Relaxed structures: W6Mo

Films of W6Mo with (110) faces were cut to different thicknesses. Each has the bulk's composition, and bare surfaces. Indices refer to the conventional cell of the ordered crystal (C2/m). On the cubic axes of the simpler crystal in which Mo and W aren't told apart, (110) is of the type {431}. The in-plane lattice was held at the bulk's, and all atoms relaxed.

The (110) surface of W6Mo (C2/m), 4.3 Å film, relaxed in PBEsol:
7
Lattice="2.7269 0 0 -0.9009 9.2714 0 0 0 16.713" pbc="T T F"
W 1.678 0.711 6.805
W -0.048 3.168 7.234
W 0.946 5.683 7.694
Mo 1.826 8.198 8.357
W 0.88 1.441 9.019
W 1.874 3.957 9.479
W 0.148 6.413 9.908

The (110) surface of W6Mo (C2/m), 8.7 Å film, relaxed in PBEsol:
14
Lattice="2.7269 0 0 -0.9009 9.2714 0 0 0 21.0431" pbc="T T F"
W 1.772 0.798 6.693
W -0.05 3.224 7.2
W 0.952 5.684 7.802
Mo 1.83 8.172 8.313
W 0.926 1.415 8.987
W 1.824 3.927 9.578
W 0.013 6.433 10.217
W 0.912 8.89 10.826
W 0.002 2.125 11.465
W 0.9 4.636 12.056
Mo 1.822 7.151 12.73
W 0.874 0.368 13.241
W 1.876 2.827 13.843
W 0.054 5.254 14.351

The (110) surface of W6Mo (C2/m), 13.0 Å film, relaxed in PBEsol:
21
Lattice="2.7269 0 0 -0.9009 9.2714 0 0 0 25.3732" pbc="T T F"
W 1.769 0.793 6.696
W -0.043 3.214 7.216
W 0.921 5.689 7.806
Mo 1.827 8.171 8.31
W 0.916 1.42 8.991
W 1.816 3.926 9.602
W 0.022 6.422 10.202
W 0.936 8.897 10.817
W -0.004 2.133 11.469
W 0.912 4.644 12.075
Mo 1.826 7.125 12.687
W 0.914 0.335 13.298
W 1.83 2.845 13.904
W -0.011 5.353 14.556
W 0.903 7.828 15.171
W 0.01 1.052 15.772
W 0.91 3.558 16.383
Mo 1.825 6.079 17.063
W 0.004 8.56 17.567
W 1.869 1.764 18.158
W 0.057 4.186 18.677
